Relaxed structures: PbSnSSe

Films of PbSnSSe with (10-10) faces were cut to different thicknesses. Each has the bulk's composition, and bare surfaces. Indices refer to the conventional cell of the ordered crystal (R-3m). The in-plane lattice was held at the bulk's, and all atoms relaxed.

The (10-10) surface of PbSnSSe (R-3m), 3.6 Å film, relaxed in r2SCAN:
24
Lattice="4.2402 0 0 0 41.5479 0 0 0 15.4152" pbc="T T F"
Sn 2.12 3.242 5.687
Sn 2.12 23.59 6.132
Se 0 1.521 6.565
Pb 2.12 34.324 6.683
Pb 2.12 12.852 6.837
Se 2.12 15.514 6.992
Sn 0 38.483 7.02
S 0 22.095 7.099
S 2.12 5.003 7.392
S 2.12 36.718 7.557
Pb 0 6.925 7.708
Se 2.12 25.612 7.733
Pb 0 27.699 7.708
Se 2.12 29.785 7.682
S 2.12 18.679 7.858
S 2.12 8.846 8.023
S 0 33.302 8.317
Sn 0 16.914 8.395
Se 2.12 39.883 8.423
Pb 2.12 0.997 8.579
Pb 2.12 21.073 8.732
Se 0 12.328 8.85
Sn 2.12 31.807 9.283
Sn 2.12 10.607 9.728

The (10-10) surface of PbSnSSe (R-3m), 3.6 Å film, relaxed in PBEsol:
24
Lattice="4.1874 0 0 0 41.0375 0 0 0 15.4152" pbc="T T F"
Sn 2.094 3.21 5.663
Sn 2.094 23.195 6.304
Se 0 1.484 6.526
Pb 2.094 34.099 6.591
Pb 2.094 12.517 6.842
Se 2.094 15.183 6.873
Sn 0 38.221 7.071
S 0 21.69 7.242
S 2.094 4.931 7.413
Se 2.094 29.424 7.611
S 2.094 36.458 7.551
Pb 0 6.84 7.708
Pb 0 27.358 7.708
Se 2.094 25.293 7.804
S 2.094 18.259 7.865
S 2.094 8.749 8.003
S 0 33.027 8.173
Sn 0 16.496 8.344
Se 2.094 39.533 8.542
Pb 2.094 1.162 8.574
Pb 2.094 20.617 8.824
Se 0 12.196 8.889
Sn 2.094 31.521 9.112
Sn 2.094 10.469 9.752

The (10-10) surface of PbSnSSe (R-3m), 6.0 Å film, relaxed in r2SCAN:
40
Lattice="4.2402 0 0 0 41.5479 0 0 0 17.8304" pbc="T T F"
S 2.12 8.637 5.004
Pb 0 6.916 5.577
Sn 2.12 3.18 6.137
Sn 2.12 24.124 6.705
S 2.12 18.806 6.776
Se 2.12 39.239 6.975
Sn 2.12 10.038 7.121
Pb 2.12 14.464 7.24
S 2.12 5.273 7.38
Se 0 12.515 7.452
Sn 0 17.456 7.533
Pb 0 29.542 7.511
Se 2.12 31.404 7.455
Se 0 1.952 7.57
Se 2.12 26.365 7.908
S 0 8.25 7.981
S 0 22.832 7.971
Sn 0 37.863 8.036
Pb 2.12 34.341 8.364
Pb 2.12 0 8.915
Pb 2.12 20.774 8.915
Pb 2.12 7.207 9.467
Sn 0 3.685 9.795
S 0 33.297 9.85
Se 2.12 15.183 9.922
S 0 18.716 9.859
Pb 0 12.006 10.319
Sn 0 24.091 10.297
Se 0 39.596 10.26
Se 2.12 10.144 10.375
Se 0 29.033 10.379
S 2.12 36.275 10.451
Pb 2.12 27.084 10.591
Sn 2.12 31.51 10.709
Se 2.12 2.309 10.856
Sn 2.12 17.424 11.126
S 2.12 22.742 11.055
Sn 2.12 38.368 11.694
Pb 0 34.632 12.253
S 2.12 32.911 12.826

The (10-10) surface of PbSnSSe (R-3m), 6.0 Å film, relaxed in PBEsol:
40
Lattice="4.1874 0 0 0 41.0375 0 0 0 17.8304" pbc="T T F"
S 2.094 8.457 5.073
Pb 0 6.762 5.685
Sn 2.094 3.18 6.131
Sn 2.094 23.832 6.678
S 2.094 18.458 6.904
Pb 2.094 14.314 7.132
Se 2.094 38.686 7.09
Sn 2.094 9.933 7.164
Se 0 12.343 7.298
Se 0 1.916 7.507
S 2.094 5.196 7.528
Se 2.094 30.908 7.535
Sn 0 17.108 7.704
Pb 0 29.034 7.66
S 0 22.523 7.875
S 0 8.171 8.034
Se 2.094 26.023 8.009
Sn 0 37.293 8.168
Pb 2.094 33.893 8.307
Pb 2.094 0 8.915
Pb 2.094 20.519 8.915
Pb 2.094 7.145 9.524
Sn 0 3.744 9.663
Se 2.094 15.014 9.822
S 0 32.867 9.796
S 0 18.514 9.955
Sn 0 23.929 10.126
Pb 0 12.003 10.17
Se 2.094 10.13 10.295
S 2.094 35.842 10.303
Se 0 39.122 10.324
Se 0 28.695 10.533
Se 2.094 2.351 10.741
Pb 2.094 26.724 10.698
Sn 2.094 31.105 10.667
S 2.094 22.579 10.926
Sn 2.094 17.206 11.152
Sn 2.094 37.858 11.699
Pb 0 34.275 12.146
S 2.094 32.581 12.757
